Relaxed structures: IrPtSi

In IrPtSi, one Si atom in 8 was replaced by Ge, As or Bi. All runs used one cell of 24 atoms, in which the atoms and the lattice relaxed.

IrPtSi (F-43m), relaxed in r2SCAN+SOC:
{"group": "F-43m", "cell": {"a": 5.634}, "sites": [["Ir", "4a", 0, 0, 0], ["Pt", "4b", 0, 0, 0.5], ["Si", "4c", 0.25, 0.25, 0.25]]}

IrPtSi (F-43m), relaxed in HSE06:
{"group": "F-43m", "cell": {"a": 5.617}, "sites": [["Ir", "4a", 0, 0, 0], ["Pt", "4b", 0, 0, 0.5], ["Si", "4c", 0.25, 0.25, 0.25]]}

IrPtSi (F-43m), relaxed in HSE03:
{"group": "F-43m", "cell": {"a": 5.622}, "sites": [["Ir", "4a", 0, 0, 0], ["Pt", "4b", 0, 0, 0.5], ["Si", "4c", 0.25, 0.25, 0.25]]}

Ge substituting for Si in IrPtSi (F-43m), 1 in 8, relaxed in r2SCAN:
{"group": "F-43m", "cell": {"a": 11.308}, "sites": [["Ge", "4a", 0, 0, 0], ["Ir", "16e", 0.1247, 0.1247, 0.6247], ["Ir", "16e", 0.1268, 0.1268, 0.1268], ["Pt", "16e", 0.1247, 0.1247, 0.3753], ["Pt", "16e", 0.1268, 0.1268, 0.8732], ["Si", "4b", 0, 0, 0.5], ["Si", "24g", 0.0001, 0.25, 0.25]]}

Ge substituting for Si in IrPtSi (F-43m), 1 in 8, relaxed in PBEsol:
{"group": "F-43m", "cell": {"a": 11.277}, "sites": [["Ge", "4a", 0, 0, 0], ["Ir", "16e", 0.1247, 0.1247, 0.6247], ["Ir", "16e", 0.1267, 0.1267, 0.1267], ["Pt", "16e", 0.1247, 0.1247, 0.3753], ["Pt", "16e", 0.1268, 0.1268, 0.8732], ["Si", "4b", 0, 0, 0.5], ["Si", "24g", 0.0001, 0.25, 0.25]]}

Ge substituting for Si in IrPtSi (F-43m), 1 in 8, relaxed in r2SCAN+SOC:
{"group": "F-43m", "cell": {"a": 11.303}, "sites": [["Ge", "4a", 0, 0, 0], ["Ir", "16e", 0.1247, 0.1247, 0.6247], ["Ir", "16e", 0.1268, 0.1268, 0.1268], ["Pt", "16e", 0.1247, 0.1247, 0.3753], ["Pt", "16e", 0.1268, 0.1268, 0.8732], ["Si", "4b", 0, 0, 0.5], ["Si", "24g", 0.0001, 0.25, 0.25]]}

Ge substituting for Si in IrPtSi (F-43m), 1 in 8, relaxed in HSE06:
{"group": "F-43m", "cell": {"a": 11.269}, "sites": [["Ge", "4a", 0, 0, 0], ["Ir", "16e", 0.1247, 0.1247, 0.6247], ["Ir", "16e", 0.1268, 0.1268, 0.1268], ["Pt", "16e", 0.1247, 0.1247, 0.3753], ["Pt", "16e", 0.1268, 0.1268, 0.8732], ["Si", "4b", 0, 0, 0.5], ["Si", "24g", 0.0001, 0.25, 0.25]]}

Ge substituting for Si in IrPtSi (F-43m), 1 in 8, relaxed in HSE03:
{"group": "F-43m", "cell": {"a": 11.278}, "sites": [["Ge", "4a", 0, 0, 0], ["Ir", "16e", 0.1247, 0.1247, 0.6247], ["Ir", "16e", 0.1268, 0.1268, 0.1268], ["Pt", "16e", 0.1247, 0.1247, 0.3753], ["Pt", "16e", 0.1268, 0.1268, 0.8732], ["Si", "4b", 0, 0, 0.5], ["Si", "24g", 0.0001, 0.25, 0.25]]}

As substituting for Si in IrPtSi (F-43m), 1 in 8, relaxed in r2SCAN:
{"group": "F-43m", "cell": {"a": 11.309}, "sites": [["As", "4a", 0, 0, 0], ["Ir", "16e", 0.1247, 0.1247, 0.6247], ["Ir", "16e", 0.1257, 0.1257, 0.1257], ["Pt", "16e", 0.1251, 0.1251, 0.3749], ["Pt", "16e", 0.1273, 0.1273, 0.8727], ["Si", "4b", 0, 0, 0.5], ["Si", "24g", 0.0003, 0.25, 0.25]]}

As substituting for Si in IrPtSi (F-43m), 1 in 8, relaxed in PBEsol:
{"group": "F-43m", "cell": {"a": 11.277}, "sites": [["As", "4a", 0, 0, 0], ["Ir", "16e", 0.1247, 0.1247, 0.6247], ["Ir", "16e", 0.1257, 0.1257, 0.1257], ["Pt", "16e", 0.1251, 0.1251, 0.3749], ["Pt", "16e", 0.1273, 0.1273, 0.8727], ["Si", "4b", 0, 0, 0.5], ["Si", "24g", 0.0003, 0.25, 0.25]]}

As substituting for Si in IrPtSi (F-43m), 1 in 8, relaxed in r2SCAN+SOC:
{"group": "F-43m", "cell": {"a": 11.304}, "sites": [["As", "4a", 0, 0, 0], ["Ir", "16e", 0.1247, 0.1247, 0.6247], ["Ir", "16e", 0.1257, 0.1257, 0.1257], ["Pt", "16e", 0.1251, 0.1251, 0.3749], ["Pt", "16e", 0.1273, 0.1273, 0.8727], ["Si", "4b", 0, 0, 0.5], ["Si", "24g", 0.0003, 0.25, 0.25]]}

As substituting for Si in IrPtSi (F-43m), 1 in 8, relaxed in HSE06:
{"group": "F-43m", "cell": {"a": 11.266}, "sites": [["As", "4a", 0, 0, 0], ["Ir", "16e", 0.1248, 0.1248, 0.6248], ["Ir", "16e", 0.1256, 0.1256, 0.1256], ["Pt", "16e", 0.1251, 0.1251, 0.3749], ["Pt", "16e", 0.1271, 0.1271, 0.8729], ["Si", "4b", 0, 0, 0.5], ["Si", "24g", 0.0003, 0.25, 0.25]]}

As substituting for Si in IrPtSi (F-43m), 1 in 8, relaxed in HSE03:
{"group": "F-43m", "cell": {"a": 11.276}, "sites": [["As", "4a", 0, 0, 0], ["Ir", "16e", 0.1248, 0.1248, 0.6248], ["Ir", "16e", 0.1257, 0.1257, 0.1257], ["Pt", "16e", 0.1251, 0.1251, 0.3749], ["Pt", "16e", 0.1271, 0.1271, 0.8729], ["Si", "4b", 0, 0, 0.5], ["Si", "24g", 0.0003, 0.25, 0.25]]}

Bi substituting for Si in IrPtSi (F-43m), 1 in 8, relaxed in r2SCAN:
{"group": "F-43m", "cell": {"a": 11.44}, "sites": [["Bi", "4a", 0, 0, 0], ["Ir", "16e", 0.1238, 0.1238, 0.6238], ["Ir", "16e", 0.1326, 0.1326, 0.1326], ["Pt", "16e", 0.1235, 0.1235, 0.3765], ["Pt", "16e", 0.1328, 0.1328, 0.8672], ["Si", "4b", 0, 0, 0.5], ["Si", "24g", 0.0004, 0.25, 0.25]]}

Bi substituting for Si in IrPtSi (F-43m), 1 in 8, relaxed in PBEsol:
{"group": "F-43m", "cell": {"a": 11.406}, "sites": [["Bi", "4a", 0, 0, 0], ["Ir", "16e", 0.1238, 0.1238, 0.6238], ["Ir", "16e", 0.1326, 0.1326, 0.1326], ["Pt", "16e", 0.1235, 0.1235, 0.3765], ["Pt", "16e", 0.1327, 0.1327, 0.8673], ["Si", "4b", 0, 0, 0.5], ["Si", "24g", 0.0003, 0.25, 0.25]]}

Bi substituting for Si in IrPtSi (F-43m), 1 in 8, relaxed in r2SCAN+SOC:
{"group": "F-43m", "cell": {"a": 11.435}, "sites": [["Bi", "4a", 0, 0, 0], ["Ir", "16e", 0.1238, 0.1238, 0.6238], ["Ir", "16e", 0.1326, 0.1326, 0.1326], ["Pt", "16e", 0.1236, 0.1236, 0.3764], ["Pt", "16e", 0.1328, 0.1328, 0.8672], ["Si", "4b", 0, 0, 0.5], ["Si", "24g", 0.0003, 0.25, 0.25]]}

Bi substituting for Si in IrPtSi (F-43m), 1 in 8, relaxed in HSE06:
{"group": "F-43m", "cell": {"a": 11.395}, "sites": [["Bi", "4a", 0, 0, 0], ["Ir", "16e", 0.1239, 0.1239, 0.6239], ["Ir", "16e", 0.1323, 0.1323, 0.1323], ["Pt", "16e", 0.1236, 0.1236, 0.3764], ["Pt", "16e", 0.1323, 0.1323, 0.8677], ["Si", "4b", 0, 0, 0.5], ["Si", "24g", 0.0004, 0.25, 0.25]]}

Bi substituting for Si in IrPtSi (F-43m), 1 in 8, relaxed in HSE03:
{"group": "F-43m", "cell": {"a": 11.405}, "sites": [["Bi", "4a", 0, 0, 0], ["Ir", "16e", 0.1239, 0.1239, 0.6239], ["Ir", "16e", 0.1324, 0.1324, 0.1324], ["Pt", "16e", 0.1236, 0.1236, 0.3764], ["Pt", "16e", 0.1324, 0.1324, 0.8676], ["Si", "4b", 0, 0, 0.5], ["Si", "24g", 0.0004, 0.25, 0.25]]}
